Relaxed structures: MgTi2O4

Biaxial strain was applied to MgTi2O4 in the (110) plane. Positive strain is tensile. The atoms and the rest of the lattice relaxed, so that the only stress is the imposed one.

MgTi2O4 (Fd-3m), relaxed in TM (VASP):
{"group": "Fd-3m", "origin": 2, "cell": {"a": 8.476}, "sites": [["Mg", "8b", 0.125, 0.125, 0.625], ["O", "32e", 0.0075, 0.0075, 0.2425], ["Ti", "16c", 0, 0, 0]]}

MgTi2O4 (Fd-3m), +1% biaxial strain in the (110) plane, relaxed in r2SCAN (our DFT code):
{"group": "Imma", "cell": {"a": 5.916, "b": 6.038, "c": 8.539}, "sites": [["Mg", "4e", 0, 0.25, 0.3731], ["O", "8h", 0, 0.0152, 0.7599], ["O", "8i", 0.2337, 0.25, 0.9905], ["Ti", "4a", 0, 0, 0], ["Ti", "4d", 0.25, 0.25, 0.75]]}

MgTi2O4 (Fd-3m), +1% biaxial strain in the (110) plane, relaxed in PBEsol (our DFT code):
{"group": "Imma", "cell": {"a": 5.896, "b": 6.018, "c": 8.511}, "sites": [["Mg", "4e", 0, 0.25, 0.373], ["O", "8h", 0, 0.0155, 0.7601], ["O", "8i", 0.2336, 0.25, 0.9903], ["Ti", "4a", 0, 0, 0], ["Ti", "4d", 0.25, 0.25, 0.75]]}

MgTi2O4 (Fd-3m), +1% biaxial strain in the (110) plane, relaxed in TM (VASP):
{"group": "Imma", "cell": {"a": 5.926, "b": 6.053, "c": 8.56}, "sites": [["Mg", "4e", 0, 0.25, 0.3729], ["O", "8h", 0, 0.0134, 0.7592], ["O", "8i", 0.2354, 0.25, 0.9912], ["Ti", "4a", 0, 0, 0], ["Ti", "4d", 0.25, 0.25, 0.75]]}

MgTi2O4 (Fd-3m), +1% biaxial strain in the (110) plane, relaxed in LDA (CP2K):
{"group": "Imma", "cell": {"a": 5.853, "b": 5.975, "c": 8.45}, "sites": [["Mg", "4e", 0, 0.25, 0.3732], ["O", "8h", 0, 0.0165, 0.7607], ["O", "8i", 0.2324, 0.25, 0.9897], ["Ti", "4a", 0, 0, 0], ["Ti", "4d", 0.25, 0.25, 0.75]]}

MgTi2O4 (Fd-3m), +2% biaxial strain in the (110) plane, relaxed in r2SCAN (our DFT code):
{"group": "Imma", "cell": {"a": 5.856, "b": 6.098, "c": 8.623}, "sites": [["Mg", "4e", 0, 0.25, 0.3713], ["O", "8h", 0, 0.0139, 0.7614], ["O", "8i", 0.234, 0.25, 0.9894], ["Ti", "4a", 0, 0, 0], ["Ti", "4d", 0.25, 0.25, 0.75]]}

MgTi2O4 (Fd-3m), +2% biaxial strain in the (110) plane, relaxed in PBEsol (our DFT code):
{"group": "Imma", "cell": {"a": 5.836, "b": 6.078, "c": 8.596}, "sites": [["Mg", "4e", 0, 0.25, 0.3711], ["O", "8h", 0, 0.0142, 0.7617], ["O", "8i", 0.234, 0.25, 0.9892], ["Ti", "4a", 0, 0, 0], ["Ti", "4d", 0.25, 0.25, 0.75]]}

MgTi2O4 (Fd-3m), +2% biaxial strain in the (110) plane, relaxed in TM (VASP):
{"group": "Imma", "cell": {"a": 5.861, "b": 6.113, "c": 8.645}, "sites": [["Mg", "4e", 0, 0.25, 0.371], ["O", "8h", 0, 0.0117, 0.7609], ["O", "8i", 0.2358, 0.25, 0.9899], ["Ti", "4a", 0, 0, 0], ["Ti", "4d", 0.25, 0.25, 0.75]]}

MgTi2O4 (Fd-3m), +2% biaxial strain in the (110) plane, relaxed in LDA (CP2K):
{"group": "Imma", "cell": {"a": 5.789, "b": 6.034, "c": 8.534}, "sites": [["Mg", "4e", 0, 0.25, 0.371], ["O", "8h", 0, 0.0151, 0.7624], ["O", "8i", 0.2329, 0.25, 0.9885], ["Ti", "4a", 0, 0, 0], ["Ti", "4d", 0.25, 0.25, 0.75]]}

MgTi2O4 (Fd-3m), +3% biaxial strain in the (110) plane, relaxed in r2SCAN (our DFT code):
{"group": "Imma", "cell": {"a": 5.798, "b": 6.158, "c": 8.708}, "sites": [["Mg", "4e", 0, 0.25, 0.3696], ["O", "8h", 0, 0.0126, 0.7629], ["O", "8i", 0.2342, 0.25, 0.9883], ["Ti", "4a", 0, 0, 0], ["Ti", "4d", 0.25, 0.25, 0.75]]}

MgTi2O4 (Fd-3m), +3% biaxial strain in the (110) plane, relaxed in PBEsol (our DFT code):
{"group": "Imma", "cell": {"a": 5.777, "b": 6.138, "c": 8.68}, "sites": [["Mg", "4e", 0, 0.25, 0.3694], ["O", "8h", 0, 0.0129, 0.7633], ["O", "8i", 0.2344, 0.25, 0.9881], ["Ti", "4a", 0, 0, 0], ["Ti", "4d", 0.25, 0.25, 0.75]]}

MgTi2O4 (Fd-3m), +3% biaxial strain in the (110) plane, relaxed in TM (VASP):
{"group": "Imma", "cell": {"a": 5.795, "b": 6.173, "c": 8.729}, "sites": [["Mg", "4e", 0, 0.25, 0.3692], ["O", "8h", 0, 0.0101, 0.7626], ["O", "8i", 0.2362, 0.25, 0.9887], ["Ti", "4a", 0, 0, 0], ["Ti", "4d", 0.25, 0.25, 0.75]]}

MgTi2O4 (Fd-3m), +3% biaxial strain in the (110) plane, relaxed in HSE06 (our DFT code):
{"group": "Imma", "cell": {"a": 5.753, "b": 6.147, "c": 8.693}, "sites": [["Mg", "4e", 0, 0.25, 0.3687], ["O", "8h", 0, 0.0131, 0.7642], ["O", "8i", 0.2312, 0.25, 0.9876], ["Ti", "4a", 0, 0, 0], ["Ti", "4d", 0.25, 0.25, 0.75]]}

MgTi2O4 (Fd-3m), +3% biaxial strain in the (110) plane, relaxed in LDA (CP2K):
{"group": "Imma", "cell": {"a": 5.729, "b": 6.093, "c": 8.617}, "sites": [["Mg", "4e", 0, 0.25, 0.3692], ["O", "8h", 0, 0.0138, 0.7641], ["O", "8i", 0.2334, 0.25, 0.9874], ["Ti", "4a", 0, 0, 0], ["Ti", "4d", 0.25, 0.25, 0.75]]}

MgTi2O4 (Fd-3m), +3% biaxial strain in the (110) plane, other dimensions held, relaxed in r2SCAN (our DFT code):
{"group": "Imma", "cell": {"a": 5.978, "b": 6.158, "c": 8.708}, "sites": [["Mg", "4e", 0, 0.25, 0.3724], ["O", "8h", 0, 0.0168, 0.7613], ["O", "8i", 0.2319, 0.25, 0.9893], ["Ti", "4a", 0, 0, 0], ["Ti", "4d", 0.25, 0.25, 0.75]]}

MgTi2O4 (Fd-3m), +3% biaxial strain in the (110) plane, other dimensions held, relaxed in PBEsol (our DFT code):
{"group": "Imma", "cell": {"a": 5.959, "b": 6.138, "c": 8.68}, "sites": [["Mg", "4e", 0, 0.25, 0.3724], ["O", "8h", 0, 0.017, 0.7616], ["O", "8i", 0.2318, 0.25, 0.9892], ["Ti", "4a", 0, 0, 0], ["Ti", "4d", 0.25, 0.25, 0.75]]}

MgTi2O4 (Fd-3m), +3% biaxial strain in the (110) plane, other dimensions held, relaxed in TM (VASP):
{"group": "Imma", "cell": {"a": 5.993, "b": 6.173, "c": 8.729}, "sites": [["Mg", "4e", 0, 0.25, 0.3723], ["O", "8h", 0, 0.0147, 0.7606], ["O", "8i", 0.2336, 0.25, 0.9901], ["Ti", "4a", 0, 0, 0], ["Ti", "4d", 0.25, 0.25, 0.75]]}

MgTi2O4 (Fd-3m), +3% biaxial strain in the (110) plane, other dimensions held, relaxed in LDA (CP2K):
{"group": "Imma", "cell": {"a": 5.916, "b": 6.093, "c": 8.617}, "sites": [["Mg", "4e", 0, 0.25, 0.3725], ["O", "8h", 0, 0.0182, 0.7623], ["O", "8i", 0.2305, 0.25, 0.9884], ["Ti", "4a", 0, 0, 0], ["Ti", "4d", 0.25, 0.25, 0.75]]}
